Relaxed structures: Ta8Cr15Mo

A second Mo atom was put on Cr sites at different distances from the first, in Mo-doped TaCr2. All runs used one cell of 24 atoms, in which the atoms and the lattice relaxed.

Ta8Cr15Mo (R-3m), relaxed in r2SCAN:
{"group": "R-3m", "cell": {"a": 9.79, "c": 12.024}, "sites": [["Cr", "9d", 0, 0.5, 0.5], ["Cr", "18f", 0, 0.2493, 0], ["Cr", "18h", 0.085, 0.17, 0.6704], ["Mo", "3b", 0, 0, 0.5], ["Ta", "6c", 0, 0, 0.1236], ["Ta", "18h", 0.0029, 0.5015, 0.875]]}

Ta8Cr15Mo (R-3m), relaxed in PBEsol:
{"group": "R-3m", "cell": {"a": 9.74, "c": 11.953}, "sites": [["Cr", "9d", 0, 0.5, 0.5], ["Cr", "18f", 0, 0.2493, 0], ["Cr", "18h", 0.0849, 0.1698, 0.6703], ["Mo", "3b", 0, 0, 0.5], ["Ta", "6c", 0, 0, 0.1237], ["Ta", "18h", 0.003, 0.5015, 0.875]]}

Ta4Cr7Mo (Cmm2), close pair, relaxed in r2SCAN:
{"group": "Cmm2", "cell": {"a": 9.827, "b": 9.876, "c": 6.961}, "sites": [["Cr", "4d", 0.1244, 0.5, 0.6236], ["Cr", "4d", 0.1297, 0, 0.6148], ["Cr", "4e", 0, 0.3803, 0.8754], ["Cr", "8f", 0.1273, 0.2535, 0.1312], ["Cr", "8f", 0.2494, 0.3751, 0.3751], ["Mo", "4e", 0, 0.1299, 0.8746], ["Ta", "2a", 0, 0, 0.2554], ["Ta", "2b", 0, 0.5, 0.2527], ["Ta", "4c", 0.25, 0.25, 0.7465], ["Ta", "4d", 0.2463, 0.5, 0.0027], ["Ta", "4e", 0, 0.2527, 0.4957]]}

Ta4Cr7Mo (Cmm2), close pair, relaxed in PBEsol:
{"group": "Cmm2", "cell": {"a": 9.777, "b": 9.816, "c": 6.925}, "sites": [["Cr", "4d", 0.1244, 0.5, 0.6237], ["Cr", "4d", 0.1295, 0, 0.6152], ["Cr", "4e", 0, 0.3802, 0.8755], ["Cr", "8f", 0.1272, 0.2534, 0.131], ["Cr", "8f", 0.2495, 0.3751, 0.3751], ["Mo", "4e", 0, 0.1298, 0.8746], ["Ta", "2a", 0, 0, 0.2555], ["Ta", "2b", 0, 0.5, 0.2525], ["Ta", "4c", 0.25, 0.25, 0.7464], ["Ta", "4d", 0.2462, 0.5, 0.0028], ["Ta", "4e", 0, 0.2527, 0.4957]]}

Ta4Cr7Mo (C2221), middle pair, relaxed in r2SCAN:
{"group": "C222_1", "cell": {"a": 9.833, "b": 9.869, "c": 6.96}, "sites": [["Cr", "4a", 0.1243, 0, 0], ["Cr", "4b", 0, 0.1242, 0.25], ["Cr", "4b", 0, 0.3686, 0.75], ["Cr", "8c", 0.125, 0.2448, 0.9996], ["Cr", "8c", 0.2472, 0.1277, 0.2454], ["Mo", "4a", 0.1253, 0.5, 0], ["Ta", "8c", 0.1229, 0.1242, 0.625], ["Ta", "8c", 0.1273, 0.3727, 0.3766]]}

Ta4Cr7Mo (C2221), middle pair, relaxed in PBEsol:
{"group": "C222_1", "cell": {"a": 9.784, "b": 9.812, "c": 6.921}, "sites": [["Cr", "4a", 0.1243, 0, 0], ["Cr", "4b", 0, 0.1242, 0.25], ["Cr", "4b", 0, 0.3688, 0.75], ["Cr", "8c", 0.125, 0.245, 0.9996], ["Cr", "8c", 0.2473, 0.1276, 0.2456], ["Mo", "4a", 0.1253, 0.5, 0], ["Ta", "8c", 0.1228, 0.1244, 0.6251], ["Ta", "8c", 0.1273, 0.3726, 0.3767]]}

Ta4Cr7Mo (P2/m), far pair, relaxed in r2SCAN:
{"group": "P2/m", "cell": {"a": 4.938, "b": 4.91, "c": 6.965, "beta": 90.27}, "sites": [["Cr", "1a", 0, 0, 0], ["Cr", "1f", 0, 0.5, 0.5], ["Cr", "1h", 0.5, 0.5, 0.5], ["Cr", "4o", 0.2449, 0.2541, 0.256], ["Mo", "1d", 0.5, 0, 0], ["Ta", "2m", 0.2501, 0, 0.6207], ["Ta", "2n", 0.2465, 0.5, 0.8718]]}

Ta4Cr7Mo (P2/m), far pair, relaxed in PBEsol:
{"group": "P2/m", "cell": {"a": 4.908, "b": 4.886, "c": 6.929, "beta": 90.19}, "sites": [["Cr", "1a", 0, 0, 0], ["Cr", "1f", 0, 0.5, 0.5], ["Cr", "1h", 0.5, 0.5, 0.5], ["Cr", "4o", 0.245, 0.254, 0.2558], ["Mo", "1d", 0.5, 0, 0], ["Ta", "2m", 0.2498, 0, 0.6207], ["Ta", "2n", 0.2464, 0.5, 0.8717]]}
